Relaxed structures: CdSnSeTe

In CdSnSeTe, every Cd atom was replaced by Zn, Hg or Pb. Each began in the structure of CdSnSeTe, and the atoms and the lattice relaxed within its symmetry.

CdSnSeTe (P3m1), relaxed in r2SCAN+rVV10 (our DFT code):
{"group": "P3m1", "cell": {"a": 4.277, "c": 16.309}, "sites": [["Cd", "1b", "1/3", "2/3", 0.5941], ["Cd", "1c", "2/3", "1/3", 0.844], ["Se", "1a", 0, 0, 0.8979], ["Se", "1c", "2/3", "1/3", 0.3427], ["Sn", "1b", "1/3", "2/3", 0.42], ["Sn", "1c", "2/3", "1/3", 0.0674], ["Te", "1a", 0, 0, 0.1683], ["Te", "1c", "2/3", "1/3", 0.6655]]}

CdSnSeTe (P3m1), relaxed in rVV10 (our DFT code):
{"group": "P3m1", "cell": {"a": 4.363, "c": 16.393}, "sites": [["Cd", "1b", "1/3", "2/3", 0.594], ["Cd", "1c", "2/3", "1/3", 0.8452], ["Se", "1a", 0, 0, 0.9007], ["Se", "1c", "2/3", "1/3", 0.338], ["Sn", "1b", "1/3", "2/3", 0.417], ["Sn", "1c", "2/3", "1/3", 0.069], ["Te", "1a", 0, 0, 0.1711], ["Te", "1c", "2/3", "1/3", 0.665]]}

CdSnSeTe (P3m1), relaxed in LDA (CP2K):
{"group": "P3m1", "cell": {"a": 4.22, "c": 15.896}, "sites": [["Cd", "1b", "1/3", "2/3", 0.5916], ["Cd", "1c", "2/3", "1/3", 0.8449], ["Se", "1a", 0, 0, 0.9046], ["Se", "1c", "2/3", "1/3", 0.3364], ["Sn", "1b", "1/3", "2/3", 0.417], ["Sn", "1c", "2/3", "1/3", 0.0676], ["Te", "1a", 0, 0, 0.1718], ["Te", "1c", "2/3", "1/3", 0.6662]]}

ZnSnSeTe (P3m1), relaxed in r2SCAN+rVV10 (our DFT code):
{"group": "P3m1", "cell": {"a": 4.116, "c": 15.954}, "sites": [["Se", "1a", 0, 0, 0.8757], ["Se", "1c", "2/3", "1/3", 0.3525], ["Sn", "1b", "1/3", "2/3", 0.4377], ["Sn", "1c", "2/3", "1/3", 0.0606], ["Te", "1a", 0, 0, 0.1674], ["Te", "1c", "2/3", "1/3", 0.6624], ["Zn", "1b", "1/3", "2/3", 0.6057], ["Zn", "1c", "2/3", "1/3", 0.8381]]}

ZnSnSeTe (P3m1), relaxed in rVV10 (our DFT code):
{"group": "P3m1", "cell": {"a": 4.202, "c": 16.046}, "sites": [["Se", "1a", 0, 0, 0.8799], ["Se", "1c", "2/3", "1/3", 0.3474], ["Sn", "1b", "1/3", "2/3", 0.4338], ["Sn", "1c", "2/3", "1/3", 0.062], ["Te", "1a", 0, 0, 0.17], ["Te", "1c", "2/3", "1/3", 0.6622], ["Zn", "1b", "1/3", "2/3", 0.6052], ["Zn", "1c", "2/3", "1/3", 0.8396]]}

ZnSnSeTe (P3m1), relaxed in LDA (CP2K):
{"group": "P3m1", "cell": {"a": 4.071, "c": 15.468}, "sites": [["Se", "1a", 0, 0, 0.8823], ["Se", "1c", "2/3", "1/3", 0.3463], ["Sn", "1b", "1/3", "2/3", 0.4343], ["Sn", "1c", "2/3", "1/3", 0.0601], ["Te", "1a", 0, 0, 0.1703], ["Te", "1c", "2/3", "1/3", 0.6639], ["Zn", "1b", "1/3", "2/3", 0.6035], ["Zn", "1c", "2/3", "1/3", 0.8392]]}

HgSnSeTe (P3m1), unstable to distortion according to a learned potential, relaxed in rVV10 (our DFT code):
{"group": "P3m1", "cell": {"a": 4.39, "c": 16.374}, "sites": [["Hg", "1b", "1/3", "2/3", 0.5906], ["Hg", "1c", "2/3", "1/3", 0.8446], ["Se", "1a", 0, 0, 0.9031], ["Se", "1c", "2/3", "1/3", 0.3389], ["Sn", "1b", "1/3", "2/3", 0.4167], ["Sn", "1c", "2/3", "1/3", 0.0702], ["Te", "1a", 0, 0, 0.1716], ["Te", "1c", "2/3", "1/3", 0.6645]]}

HgSnSeTe (P3m1), unstable to distortion according to a learned potential, relaxed in LDA (CP2K):
{"group": "P3m1", "cell": {"a": 4.231, "c": 15.887}, "sites": [["Hg", "1b", "1/3", "2/3", 0.5879], ["Hg", "1c", "2/3", "1/3", 0.8442], ["Se", "1a", 0, 0, 0.9058], ["Se", "1c", "2/3", "1/3", 0.3376], ["Sn", "1b", "1/3", "2/3", 0.4172], ["Sn", "1c", "2/3", "1/3", 0.0687], ["Te", "1a", 0, 0, 0.1726], ["Te", "1c", "2/3", "1/3", 0.666]]}

PbSnSeTe (P3m1), unstable to distortion according to a learned potential, relaxed in r2SCAN+rVV10 (our DFT code):
{"group": "P3m1", "cell": {"a": 4.095, "c": 20.402}, "sites": [["Pb", "1b", "1/3", "2/3", 0.5833], ["Pb", "1c", "2/3", "1/3", 0.8605], ["Se", "1a", 0, 0, 0.9356], ["Se", "1c", "2/3", "1/3", 0.3157], ["Sn", "1b", "1/3", "2/3", 0.3861], ["Sn", "1c", "2/3", "1/3", 0.0825], ["Te", "1a", 0, 0, 0.1657], ["Te", "1c", "2/3", "1/3", 0.6707]]}

PbSnSeTe (P3m1), unstable to distortion according to a learned potential, relaxed in rVV10 (our DFT code):
{"group": "P3m1", "cell": {"a": 4.22, "c": 19.568}, "sites": [["Pb", "1b", "1/3", "2/3", 0.5803], ["Pb", "1c", "2/3", "1/3", 0.8577], ["Se", "1a", 0, 0, 0.9365], ["Se", "1c", "2/3", "1/3", 0.3155], ["Sn", "1b", "1/3", "2/3", 0.3888], ["Sn", "1c", "2/3", "1/3", 0.0808], ["Te", "1a", 0, 0, 0.1681], ["Te", "1c", "2/3", "1/3", 0.6723]]}

PbSnSeTe (P3m1), unstable to distortion according to a learned potential, relaxed in LDA (CP2K):
{"group": "P3m1", "cell": {"a": 4.039, "c": 19.376}, "sites": [["Pb", "1b", "1/3", "2/3", 0.5814], ["Pb", "1c", "2/3", "1/3", 0.8606], ["Se", "1a", 0, 0, 0.939], ["Se", "1c", "2/3", "1/3", 0.312], ["Sn", "1b", "1/3", "2/3", 0.3868], ["Sn", "1c", "2/3", "1/3", 0.0804], ["Te", "1a", 0, 0, 0.168], ["Te", "1c", "2/3", "1/3", 0.6718]]}

ZnSnSeTe (P3m1), held on the lattice of CdSnSeTe, relaxed in r2SCAN+rVV10 (our DFT code):
{"group": "P3m1", "cell": {"a": 4.281, "c": 16.289}, "sites": [["Se", "1a", 0, 0, 0.8663], ["Se", "1c", "2/3", "1/3", 0.3639], ["Sn", "1b", "1/3", "2/3", 0.4428], ["Sn", "1c", "2/3", "1/3", 0.0581], ["Te", "1a", 0, 0, 0.1587], ["Te", "1c", "2/3", "1/3", 0.6594], ["Zn", "1b", "1/3", "2/3", 0.6117], ["Zn", "1c", "2/3", "1/3", 0.8391]]}

ZnSnSeTe (P3m1), held on the lattice of CdSnSeTe, relaxed in rVV10 (our DFT code):
{"group": "P3m1", "cell": {"a": 4.369, "c": 16.367}, "sites": [["Se", "1a", 0, 0, 0.8719], ["Se", "1c", "2/3", "1/3", 0.3562], ["Sn", "1b", "1/3", "2/3", 0.4365], ["Sn", "1c", "2/3", "1/3", 0.0622], ["Te", "1a", 0, 0, 0.164], ["Te", "1c", "2/3", "1/3", 0.6588], ["Zn", "1b", "1/3", "2/3", 0.6098], ["Zn", "1c", "2/3", "1/3", 0.8407]]}

ZnSnSeTe (P3m1), held on the lattice of CdSnSeTe, relaxed in LDA (CP2K):
{"group": "P3m1", "cell": {"a": 4.225, "c": 15.882}, "sites": [["Se", "1a", 0, 0, 0.8724], ["Se", "1c", "2/3", "1/3", 0.3588], ["Sn", "1b", "1/3", "2/3", 0.4404], ["Sn", "1c", "2/3", "1/3", 0.0573], ["Te", "1a", 0, 0, 0.1608], ["Te", "1c", "2/3", "1/3", 0.6617], ["Zn", "1b", "1/3", "2/3", 0.6095], ["Zn", "1c", "2/3", "1/3", 0.839]]}
